Ag3CuI4 (R-3m)

Ag3CuI4 was built from Ag3CuCl4 (R-3m; itself made from AgCl by substitution) by replacing Cl by I.

Method
The geometry is from PBE (our DFT code, 420 eV cutoff) under symmetry constraints. Single-point runs followed with the hybrid HSEsol (our DFT code). Values from the machine-learned potential PET-OMAD-S follow a separate relaxation.

Computing times, on virtual CPUs of a shared Intel Xeon (Granite Rapids) server
Method | k-points | One run
PBE (our DFT code) | 7×7×7 | 2.5 min on 1 CPU
r2SCAN (our DFT code) | 7×7×7 | 3.6 min on 1 CPU
HSEsol (our DFT code) | 4×4×4 | 2.3 min on 4 CPUs
PET-OMAD-S | n/a | under 1 s on 1 CPU
One run is the wall time to compute the 8-atom cell from scratch, at fixed geometry with those k-points, plus any analysis of its bands, orbitals and charges, which differs between methods.

A machine-learned potential finds that this structure, once disturbed, distorts and gains at least 62 meV per atom. Spin-orbit coupling is left out of the properties listed below, though the crystal holds I. The formation energy's elemental references include the I2 molecule.

Properties
Property | PBE | HSEsol | PET-OMAD-S
Band gap (eV) | 0.27 | 1.50 | n/a
Formation energy (eV/atom) | −0.200 | n/a | −0.202
Volume per atom (Å³) | 27.77 | n/a | 25.57
Highest TO phonon at Γ (cm⁻¹) | 104 | n/a | 115

The PBE gap is so narrow that the bands may be crossed or inverted. Local-orbital LDA in the program CP2K disagrees on the formation energy, giving −0.339 eV/atom.

Stability
At 0 K, PBE finds it unstable, with imaginary vibration at the zone centre (down to 39i cm⁻¹).

Structure
The crystal is trigonal (R-3m). Its primitive cell in JSON:
{"lattice_angstrom": [[-4.2619, 0.0, 0.0], [2.1309, -3.6909, 0.0], [2.1309, 1.2303, 14.123]], "species": ["I", "I", "I", "I", "Cu", "Ag", "Ag", "Ag"], "fractional": [[0.7408, 0.3704, 0.1111], [0.2473, 0.1236, 0.3709], [0.7527, 0.8764, 0.6291], [0.2592, 0.6296, 0.8889], [0.0, 0.0, 0.0], [0.4949, 0.7475, 0.2424], [0.0, 0.5, 0.5], [0.5051, 0.2525, 0.7576]]}